Magnetic moments of Rb4MnCu3F12 (Amm2)

The starting structure is that of K4MgCu3F12 (Cmmm), with Mg replaced by Mn, and K replaced by Rb.

Method
VASP relaxed the atoms and the lattice in PBE+U, with PBE PAW potentials (F, Mn_pv, Cu, Rb_sv), a 520 eV cutoff, Gaussian smearing of 0.05 eV, U = 3.9 eV on Mn d and 3×3×6 k-points along the computed cell's own vectors. r2SCAN was run once at that geometry, with no U, from the same starting spins. The spins are collinear and spin–orbit coupling is left out, so no moment has an orbital part. An atom's moment is the part within a sphere round it, so the atoms' moments needn't add up to the cell's. In a test, such moments on V to Ni lay typically 0.2 to 0.4 μB from measured ordered moments. In a test, a search of spin orders like the one below ended with antiparallel spins for three in four known antiferromagnets, and with parallel ones for seven in eight ferromagnets.

Computing times, on virtual CPUs of a shared server
Method | k-points | Work | Runs | Total CPU time
PBE+U (VASP) | 3×3×6 | 1 cell of 20 atoms, relaxed | 11 | 7.6 h
r2SCAN (VASP) | 3×3×6 | 1 cell of 20 atoms, fixed geometry | 1 | 76 min
A total includes any relaxation, mostly from another method's geometry, and further runs for band edges, spin states, other properties or references, whose cells and meshes can differ.

A machine-learned potential finds that the relaxed structure, once disturbed, distorts and gains about 8 meV per atom or more. In a metal, r2SCAN tends to overstate moments. The PBE+U formation energy is against the pure elements, each relaxed by the same method but with no U on Mn. It includes the fitted corrections of Wang et al. (2021) that the Materials Project uses: −0.462 eV for each F and −1.668 eV for each Mn. In a test on known compounds, such values lay typically 0.05 eV per atom from measured enthalpies, and over 0.18 in one case of ten. It doesn't show whether the crystal is stable against other compounds.

Results
Net spin moment of the 20-atom cell: PBE+U gives 3.62 μB, r2SCAN gives 3.58 μB
Formation energy: PBE+U gives −2.516 eV/atom
Volume: PBE+U gives 14.71 Å³ per atom

In PBE+U the state given has antiparallel spins that don't cancel, and no gap or one of under 0.1 eV. Its spins started with sizes of 5 μB on Mn and 1 μB on Cu. The crystal was first relaxed from a start with parallel spins, and two other patterns of signs were then tried at that geometry. The lower lay 13 meV per atom of Cu or Mn below the first state, so it was relaxed in its turn and is the one given. The first had parallel spins, with a net moment of 7.64 μB for this cell. An order that wasn't tried may lie lower. The relaxation kept the symmetry of the atoms and their starting spins. Any distortions of under 0.02 Å were then averaged out. The crystal started in the space group Cmmm and ended in Amm2. That change may belong to this one state at 0 K, and need not be seen in a sample.

Structure
The crystal is orthorhombic (Amm2). Its 20-atom cell in extended XYZ format, in Å:
20
Lattice="4.1848 -8.3815 0 4.1848 8.3815 0 0 0 4.1927" pbc="T T T"
F 2.128 0.001 0
F 2.195 4.187 0
F 6.242 0.001 0
F 6.175 4.187 0
F 4.185 -2.169 0
F 4.185 2.083 0
F 4.185 6.315 0
F 4.185 -6.233 0
F 4.185 -0.029 2.096
F 4.185 4.204 2.096
F 4.185 -8.347 2.096
F 4.185 -4.202 2.096
Mn 4.185 -8.365 0
Cu 4.185 -4.188 0
Cu 4.185 -0.008 0
Cu 4.185 4.184 0
Rb 6.243 -2.143 2.096
Rb 6.22 2.141 2.096
Rb 2.126 -2.143 2.096
Rb 2.15 2.141 2.096

Spin moments in μB, in the same order of atoms:
PBE+U: −0.03 −0.04 −0.03 −0.04 0.01 −0.08 −0.02 0.03 −0.07 −0.07 0.02 0.06 4.55 0.40 −0.61 −0.62 0.00 0.00 0.00 0.00
r2SCAN: −0.02 −0.06 −0.02 −0.06 0.02 −0.08 0.00 0.05 −0.07 −0.07 0.04 0.06 4.43 0.58 −0.66 −0.76 0.00 0.00 0.00 0.00